Relaxed structures: RuFeP2

In RuFeP2, every Ru atom was replaced by Cu, Rh, Os or Pt. Each began in the structure of RuFeP2, and the atoms and the lattice relaxed within its symmetry.

PtFeP2 (P21/m), held on the lattice of RuFeP2, relaxed in PBEsol (VASP):
{"group": "P2_1/m", "cell": {"a": 5.313, "b": 3.049, "c": 5.954, "beta": 91.12}, "sites": [["Fe", "2e", 0.0032, 0.25, 0.8053], ["P", "2e", 0.1571, 0.25, 0.4307], ["P", "2e", 0.2708, 0.75, 0.9318], ["Pt", "2e", 0.4971, 0.75, 0.2953]]}
